CoCu4Ag4 (I4/mmm)

CoCu4Ag4 was modelled from RhCu8 (I4/mmm) by replacing 50% of the Cu by Ag in an ordered pattern, then replacing Rh by Co.

How was it computed?
Structure relaxed by r2SCAN in our DFT code. Relaxed separately: the hybrid HSE06 (our DFT code).

Computing times, on virtual CPUs of a shared AMD EPYC server
Method | k-points | One run
r2SCAN (our DFT code) | 8×8×8 | 2.6 min on 1 CPU
r2SCAN (VASP) | 8×8×8 | not given
r2SCAN+rVV10 (our DFT code) | 8×8×8 | 51 s on 2 CPUs
HISS (our DFT code) | 8×8×8 | 57 s on 16 CPUs
HSE06 (our DFT code) | 8×8×8 | 68 s on 16 CPUs
PBEsol+DMFT (w2dynamics) | 10×10×10 | not given
One run is the wall time to compute the 9-atom cell from scratch, at fixed geometry with those k-points, plus any analysis of its bands, orbitals and charges, which differs between methods. DMFT's k-points and times are for primitive cells, which can have fewer atoms, and one run covers its bands and all the iterations of its loop.

r2SCAN tends to overstate a metal's moments. HSE06 tends to make a metal's bands too wide and its moments too large, so a GGA is often nearer to measurement. Bulk CoCu4Ag4 was computed with parallel spins. At its relaxed geometry under PBEsol, the lower of two antiparallel starts ends about 45 meV per magnetic atom lower, so the moment, gap and stability given are not the ground state's. That test may not hold for r2SCAN, which finds much larger moments.

Where are the atoms?
The crystal is tetragonal (I4/mmm). Its primitive cell in JSON:
{"lattice_angstrom": [[-4.0991, 4.0991, 1.9054], [4.0991, -4.0991, 1.9054], [4.0991, 4.0991, -1.9054]], "species": ["Ag", "Ag", "Ag", "Ag", "Cu", "Cu", "Cu", "Cu", "Co"], "fractional": [[0.3333, 0.3333, 0.6667], [0.6667, 0.6667, 0.3333], [0.3333, 0.6667, 0.0], [0.6667, 0.3333, 0.0], [0.0, 0.3465, 0.3465], [0.0, 0.6535, 0.6535], [0.3465, 0.0, 0.3465], [0.6535, 0.0, 0.6535], [0.0, 0.0, 0.0]]}

What does the calculation predict?
Property | Method and value
Formation energy (eV/atom) | r2SCAN gives 0.194, HSE06 gives 0.087
Spin moment per atom (μB) | r2SCAN gives 0.22, HSE06 gives 0.22
Volume per atom (Å³) | r2SCAN gives 14.23, HSE06 gives 14.79

It has no band gap in r2SCAN. It has none in HISS or HSE06 either. Dynamical mean-field theory (PBEsol+DMFT in w2dynamics; U = 7.3 eV and J = 0.88 eV on Co d) describes the paramagnet at 600 K. Such results depend on U and J. The paramagnet is a bad metal, in which d electrons of Co scatter too strongly to form quasiparticles, so it has no mass enhancement. It has unscreened d moments of up to 1.8 μB.

What is known of its stability?
At 0 K, PBEsol in our DFT code finds no imaginary vibration at the zone centre. In r2SCAN it is unstable against its elements.